Monoclinic CrCu5 from first principles

CrCu5 was modelled from CrAu5 (C2/m) by replacing Au by Cu.

We optimised the atoms and lattice with plane-wave r2SCAN in VASP, keeping the symmetry. We then ran PBEsol+SOC (VASP) on the result. For comparison we relaxed it with PBEsol (GPAW) and the machine-learned potential SevenNet-0.

Computing times, on virtual CPUs of a shared Intel Xeon server
Method | k-points | One run
r2SCAN (VASP) | 7×5×5 | not given
PBEsol (GPAW) | 7×5×5 | 4 min on 8 CPUs
PBEsol+SOC (VASP) | 7×5×5 | not given
mTASK (VASP) | 7×5×5 | not given
SevenNet-0 | n/a | under 1 s on 1 CPU
PBEsol+DMFT (w2dynamics) | 10×10×8 | not given
One run is the wall time to compute the 12-atom cell from scratch, at fixed geometry with those k-points, plus any analysis of its bands, orbitals and charges, which differs between methods. DMFT's k-points and times are for primitive cells, which can have fewer atoms, and one run covers its bands and all the iterations of its loop.

r2SCAN tends to overstate a metal's moments. The density of states is a broadened average over interpolated bands, and can be 20% or more from the value at the Fermi level itself. Bulk CrCu5 was computed with one antiparallel order, which can lower its symmetry. At its relaxed geometry under PBEsol, the parallel order ends about 40 meV per magnetic atom higher, and no other order was tried. That test may not hold for r2SCAN, which finds much larger moments.

Property | r2SCAN | PBEsol | PBEsol+SOC | SevenNet-0
Formation energy (eV/atom) | 0.108 | 0.173 | n/a | 0.108
Volume per atom (Å³) | 12.13 | 11.88 | n/a | 12.02
Bulk modulus (GPa) | n/a | n/a | n/a | 132
Density of states within 0.4 eV of E_F (states/eV per atom) | 0.38 | 0.49 | 0.49 | n/a

It has no band gap in r2SCAN, and the states at the Fermi level are mainly Cu d and Cr d. Dynamical mean-field theory (PBEsol+DMFT in w2dynamics; U = 4.5 eV and J = 0.7 eV on Cr d) describes the paramagnet at 600 K. Such results depend on U and J. The paramagnet is a bad metal, in which d electrons of Cr scatter too strongly to form quasiparticles, so it has no mass enhancement. It has unscreened d moments of up to 4.0 μB.

At 0 K, SevenNet-0 finds no imaginary vibration in a supercell of 24 atoms. In r2SCAN it is unstable against its elements.

data_CrCu5
_symmetry_space_group_name_H-M 'C2/m'
_symmetry_Int_Tables_number 12
_cell_length_a 4.472
_cell_length_b 7.713
_cell_length_c 4.463
_cell_angle_alpha 90
_cell_angle_beta 109.06
_cell_angle_gamma 90
loop_
_atom_site_label
_atom_site_fract_x
_atom_site_fract_y
_atom_site_fract_z
Cr1 0 0 0
Cu1 0 0.5 0.5
Cu2 0 0.3336 0
Cu3 0 0.1713 0.5